Relaxed structures: LaB6

One point defect at a time was put into LaB6: B vacancy; B interstitial; La interstitial. The perfect cell has 28 atoms. Its lattice was held, and the atoms relaxed.

A neutral B vacancy in LaB6 (Pm-3m), 28-atom cell, relaxed in r2SCAN (VASP):
{"group": "I4mm", "cell": {"a": 8.305, "c": 8.305}, "sites": [["B", "2a", 0, 0, 0.1465], ["B", "2a", 0, 0, 0.3499], ["B", "2a", 0, 0, 0.6504], ["B", "4b", 0, 0.5, 0.15], ["B", "4b", 0, 0.5, 0.3513], ["B", "8d", 0, 0.1491, 0.9989], ["B", "8d", 0, 0.1496, 0.5008], ["B", "8d", 0, 0.3485, 0.0016], ["B", "8d", 0, 0.3507, 0.5002], ["La", "8c", 0.2493, 0.2493, 0.7487]]}
